Relaxed structures: TaCrP

In TaCrP, a fraction x of the Ta atoms was replaced by Ti. Every composition used one cell of 9 atoms with 3 of these sites, and the atoms and the lattice relaxed.

TaCrP (P-62m), spin-polarized, relaxed in PBEsol (our DFT code):
{"group": "P-62m", "cell": {"a": 6.35, "c": 3.346}, "sites": [["Cr", "3g", 0, 0.7521, 0.5], ["P", "1a", 0, 0, 0], ["P", "2d", "1/3", "2/3", 0.5], ["Ta", "3f", 0, 0.4067, 0]]}

TaCrP (P-62m), spin-polarized, relaxed in optB88-vdW (VASP):
{"group": "P-62m", "cell": {"a": 6.435, "c": 3.368}, "sites": [["Cr", "3g", 0, 0.7513, 0.5], ["P", "1a", 0, 0, 0], ["P", "2d", "1/3", "2/3", 0.5], ["Ta", "3f", 0, 0.4055, 0]]}

TaCrP (P-62m), spin-polarized, relaxed in rMS-RPBEl (VASP):
{"group": "P-62m", "cell": {"a": 6.436, "c": 3.298}, "sites": [["Cr", "3g", 0, 0.7489, 0.5], ["P", "1a", 0, 0, 0], ["P", "2d", "1/3", "2/3", 0.5], ["Ta", "3f", 0, 0.403, 0]]}

Ta2TiCr3P3 (Amm2), relaxed in PBEsol (our DFT code):
{"group": "Amm2", "cell": {"a": 3.257, "b": 11.098, "c": 6.362}, "sites": [["Cr", "2b", 0.5, 0, 0.7487], ["Cr", "4e", 0.5, 0.1259, 0.1255], ["P", "2a", 0, 0, 0.0022], ["P", "4e", 0.5, 0.1626, 0.4981], ["Ta", "4d", 0, 0.2029, 0.7988], ["Ti", "2a", 0, 0, 0.4045]]}

Ta2TiCr3P3 (Amm2), relaxed in optB88-vdW (VASP):
{"group": "Amm2", "cell": {"a": 3.291, "b": 11.232, "c": 6.432}, "sites": [["Cr", "2b", 0.5, 0, 0.7482], ["Cr", "4e", 0.5, 0.1262, 0.1255], ["P", "2a", 0, 0, 0.0024], ["P", "4e", 0.5, 0.1625, 0.498], ["Ta", "4d", 0, 0.2025, 0.7992], ["Ti", "2a", 0, 0, 0.404]]}

Ta2TiCr3P3 (Amm2), relaxed in rMS-RPBEl (VASP):
{"group": "Amm2", "cell": {"a": 3.264, "b": 11.187, "c": 6.405}, "sites": [["Cr", "2b", 0.5, 0, 0.7477], ["Cr", "4e", 0.5, 0.1265, 0.1255], ["P", "2a", 0, 0, 0.002], ["P", "4e", 0.5, 0.1634, 0.4982], ["Ta", "4d", 0, 0.2018, 0.7997], ["Ti", "2a", 0, 0, 0.4033]]}

Ta2TiCr3P3 (Amm2), relaxed in HSE06 (our DFT code):
{"group": "Amm2", "cell": {"a": 3.237, "b": 11.15, "c": 6.379}, "sites": [["Cr", "2b", 0.5, 0, 0.747], ["Cr", "4e", 0.5, 0.1266, 0.1261], ["P", "2a", 0, 0, 0.0028], ["P", "4e", 0.5, 0.1628, 0.4978], ["Ta", "4d", 0, 0.2011, 0.8005], ["Ti", "2a", 0, 0, 0.4014]]}

Ta2TiCr3P3 (Amm2), relaxed in HSE12s (our DFT code):
{"group": "Amm2", "cell": {"a": 3.223, "b": 11.155, "c": 6.371}, "sites": [["Cr", "2b", 0.5, 0, 0.746], ["Cr", "4e", 0.5, 0.1269, 0.1265], ["P", "2a", 0, 0, 0.0029], ["P", "4e", 0.5, 0.1628, 0.4977], ["Ta", "4d", 0, 0.2001, 0.8014], ["Ti", "2a", 0, 0, 0.3998]]}

TaTi2Cr3P3 (Amm2), relaxed in PBEsol (our DFT code):
{"group": "Amm2", "cell": {"a": 3.226, "b": 10.998, "c": 6.383}, "sites": [["Cr", "2b", 0.5, 0, 0.253], ["Cr", "4e", 0.5, 0.1261, 0.8732], ["P", "2a", 0, 0, 0.0026], ["P", "4e", 0.5, 0.1704, 0.4982], ["Ta", "2a", 0, 0, 0.5948], ["Ti", "4d", 0, 0.202, 0.2035]]}

TaTi2Cr3P3 (Amm2), relaxed in HSE06 (our DFT code):
{"group": "Amm2", "cell": {"a": 3.208, "b": 11.017, "c": 6.409}, "sites": [["Cr", "2b", 0.5, 0, 0.254], ["Cr", "4e", 0.5, 0.1268, 0.872], ["P", "2a", 0, 0, 0.0028], ["P", "4e", 0.5, 0.1703, 0.4982], ["Ta", "2a", 0, 0, 0.5985], ["Ti", "4d", 0, 0.2, 0.2021]]}

TiCrP (P-62m), relaxed in r2SCAN (our DFT code):
{"group": "P-62m", "cell": {"a": 6.378, "c": 3.227}, "sites": [["Cr", "3g", 0, 0.746, 0.5], ["P", "1a", 0, 0, 0], ["P", "2d", "1/3", "2/3", 0.5], ["Ti", "3f", 0, 0.404, 0]]}

TiCrP (P-62m), relaxed in optB88-vdW (VASP):
{"group": "P-62m", "cell": {"a": 6.406, "c": 3.246}, "sites": [["Cr", "3g", 0, 0.7459, 0.5], ["P", "1a", 0, 0, 0], ["P", "2d", "1/3", "2/3", 0.5], ["Ti", "3f", 0, 0.4047, 0]]}

TiCrP (P-62m), relaxed in rMS-RPBEl (VASP):
{"group": "P-62m", "cell": {"a": 6.394, "c": 3.23}, "sites": [["Cr", "3g", 0, 0.7457, 0.5], ["P", "1a", 0, 0, 0], ["P", "2d", "1/3", "2/3", 0.5], ["Ti", "3f", 0, 0.4035, 0]]}

TiCrP (P-62m), relaxed in HSE06 (our DFT code):
{"group": "P-62m", "cell": {"a": 6.353, "c": 3.192}, "sites": [["Cr", "3g", 0, 0.7442, 0.5], ["P", "1a", 0, 0, 0], ["P", "2d", "1/3", "2/3", 0.5], ["Ti", "3f", 0, 0.4009, 0]]}

TiCrP (P-62m), relaxed in HSE12s (our DFT code):
{"group": "P-62m", "cell": {"a": 6.348, "c": 3.181}, "sites": [["Cr", "3g", 0, 0.7434, 0.5], ["P", "1a", 0, 0, 0], ["P", "2d", "1/3", "2/3", 0.5], ["Ti", "3f", 0, 0.3968, 0]]}
